Relaxed structures: AlTe

In AlTe, every Al atom was replaced by Ga or In. Each began in the structure of AlTe, and the atoms and the lattice relaxed within its symmetry.

AlTe (Fmm2), relaxed in r2SCAN+D3(BJ) (VASP):
{"group": "Fmm2", "cell": {"a": 4.087, "b": 17.616, "c": 7.038}, "sites": [["Al", "8c", 0, 0.0725, 0.9997], ["Te", "8c", 0, 0.1443, 0.3337]]}

AlTe (Fmm2), relaxed in rev-vdW-DF2 (Quantum ESPRESSO):
{"group": "Fmm2", "cell": {"a": 4.109, "b": 17.534, "c": 7.064}, "sites": [["Al", "8c", 0, 0.0731, 0.0005], ["Te", "8c", 0, 0.1468, 0.6661]]}

AlTe (Fmm2), relaxed in optPBE-vdW (VASP):
{"group": "Fmm2", "cell": {"a": 4.15, "b": 17.866, "c": 7.147}, "sites": [["Al", "8c", 0, 0.0721, 0.0003], ["Te", "8c", 0, 0.144, 0.6663]]}

AlTe (Fmm2), relaxed in vdW-DF-C09 (SIESTA):
{"group": "Fmm2", "cell": {"a": 4.091, "b": 17.289, "c": 7.024}, "sites": [["Al", "8c", 0, 0.0743, 0.9995], ["Te", "8c", 0, 0.15, 0.3339]]}

GaTe (Fmm2), unstable to distortion according to a learned potential, relaxed in r2SCAN+D3(BJ) (VASP):
{"group": "Fmm2", "cell": {"a": 4.081, "b": 17.17, "c": 7.022}, "sites": [["Ga", "8c", 0, 0.0706, 0.0004], ["Te", "8c", 0, 0.1439, 0.6662]]}

GaTe (Fmm2), unstable to distortion according to a learned potential, relaxed in rev-vdW-DF2 (Quantum ESPRESSO):
{"group": "Fmm2", "cell": {"a": 4.123, "b": 17.047, "c": 7.07}, "sites": [["Ga", "8c", 0, 0.0717, 0.9993], ["Te", "8c", 0, 0.1469, 0.3341]]}

GaTe (Fmm2), unstable to distortion according to a learned potential, relaxed in optPBE-vdW (VASP):
{"group": "Fmm2", "cell": {"a": 4.171, "b": 17.502, "c": 7.174}, "sites": [["Ga", "8c", 0, 0.0708, 0.0005], ["Te", "8c", 0, 0.144, 0.6661]]}

GaTe (Fmm2), unstable to distortion according to a learned potential, relaxed in vdW-DF-C09 (SIESTA):
{"group": "Fmm2", "cell": {"a": 4.117, "b": 16.809, "c": 7.03}, "sites": [["Ga", "8c", 0, 0.0725, 0.001], ["Te", "8c", 0, 0.1494, 0.6656]]}

InTe (Fmm2), unstable to distortion according to a learned potential, relaxed in r2SCAN+D3(BJ) (VASP):
{"group": "Fmm2", "cell": {"a": 4.337, "b": 18.125, "c": 7.43}, "sites": [["In", "8c", 0, 0.0767, 0.9992], ["Te", "8c", 0, 0.1528, 0.3342]]}

InTe (Fmm2), unstable to distortion according to a learned potential, relaxed in rev-vdW-DF2 (Quantum ESPRESSO):
{"group": "Fmm2", "cell": {"a": 4.378, "b": 17.934, "c": 7.466}, "sites": [["In", "8c", 0, 0.0781, 0.9988], ["Te", "8c", 0, 0.1562, 0.3346]]}

InTe (Fmm2), unstable to distortion according to a learned potential, relaxed in optPBE-vdW (VASP):
{"group": "Fmm2", "cell": {"a": 4.431, "b": 18.378, "c": 7.59}, "sites": [["In", "8c", 0, 0.0772, 0.9991], ["Te", "8c", 0, 0.1533, 0.3343]]}

InTe (Fmm2), unstable to distortion according to a learned potential, relaxed in vdW-DF-C09 (SIESTA):
{"group": "Fmm2", "cell": {"a": 4.354, "b": 17.659, "c": 7.379}, "sites": [["In", "8c", 0, 0.0789, 0.9983], ["Te", "8c", 0, 0.1595, 0.3351]]}

GaTe (Fmm2), held on the lattice of AlTe, relaxed in r2SCAN+D3(BJ) (VASP):
{"group": "Fmm2", "cell": {"a": 4.087, "b": 17.612, "c": 7.038}, "sites": [["Ga", "8c", 0, 0.069, 0.0003], ["Te", "8c", 0, 0.1406, 0.6663]]}

GaTe (Fmm2), held on the lattice of AlTe, relaxed in rev-vdW-DF2 (Quantum ESPRESSO):
{"group": "Fmm2", "cell": {"a": 4.109, "b": 17.533, "c": 7.064}, "sites": [["Ga", "8c", 0, 0.07, 0.0005], ["Te", "8c", 0, 0.1437, 0.6661]]}

GaTe (Fmm2), held on the lattice of AlTe, relaxed in optPBE-vdW (VASP):
{"group": "Fmm2", "cell": {"a": 4.15, "b": 17.864, "c": 7.147}, "sites": [["Ga", "8c", 0, 0.0694, 0.0004], ["Te", "8c", 0, 0.1419, 0.6662]]}

GaTe (Fmm2), held on the lattice of AlTe, relaxed in vdW-DF-C09 (SIESTA):
{"group": "Fmm2", "cell": {"a": 4.091, "b": 17.286, "c": 7.023}, "sites": [["Ga", "8c", 0, 0.0708, 0.0006], ["Te", "8c", 0, 0.1465, 0.666]]}
